Crystal record: CrOs3 (Pmmn)

CrOs3 was built from CrRu3 (Pmmn) by replacing Ru by Os.

Our DFT code relaxed the cell in PBEsol, with our DFT code's soft PAW datasets, plane waves to 420 eV, Gaussian smearing of 0.1 eV. A copy was also relaxed with the hybrid HSE06 (our DFT code) and the machine-learned potential MACE-MPA-0.

Computing times, on virtual CPUs of a shared AMD EPYC server
Method | k-points | One run
PBEsol (our DFT code) | 9×7×9 | 48 s on 1 CPU
MS-B86bl (VASP) | 9×7×9 | not given
r2SCAN (our DFT code) | 9×7×9 | 41 s on 1 CPU
HSE06 (our DFT code) | 7×6×7 | 54 s on 6 CPUs
HISS (our DFT code) | 7×6×7 | 58 s on 6 CPUs
MACE-MPA-0 | n/a | under 1 s on 1 CPU
One run is the wall time to compute the 8-atom cell from scratch, at fixed geometry with those k-points, plus any analysis of its bands, orbitals and charges, which differs between methods.

The properties listed below are for a state with no moment on Cr. HSE06 tends to make a metal's bands too wide and its moments too large, so a GGA is often nearer to measurement. The density of states is a broadened average over interpolated bands, and can be 20% or more from the value at the Fermi level itself.

The crystal is orthorhombic (Pmmn). Its primitive cell in JSON:
{"lattice_angstrom": [[4.2469, 0.0, 0.0], [0.0, 5.3764, 0.0], [0.0, 0.0, 4.6607]], "species": ["Cr", "Cr", "Os", "Os", "Os", "Os", "Os", "Os"], "fractional": [[0.5, 0.5, 0.1636], [0.0, 0.0, 0.8364], [0.5, 0.0, 0.1608], [0.0, 0.5, 0.8392], [0.5, 0.7517, 0.6692], [0.0, 0.7483, 0.3308], [0.5, 0.2483, 0.6692], [0.0, 0.2517, 0.3308]]}

Property | Method and value
Formation energy (eV/atom) | PBEsol gives −0.008, HSE06 gives 0.316, MACE-MPA-0 gives −0.016
Volume per atom (Å³) | PBEsol gives 13.30, HSE06 gives 13.21, MACE-MPA-0 gives 13.72
Bulk modulus (GPa) | PBEsol gives 391, HSE06 gives 413, MACE-MPA-0 gives 360
Density of states at E_F (states/eV per atom) | PBEsol gives 0.79, HSE06 gives 0.60

It has no band gap in PBEsol, and the states at the Fermi level are mainly Os d and Cr d. It has none in HSE06 or HISS either.

At 0 K, PBEsol finds no imaginary vibration at the zone centre.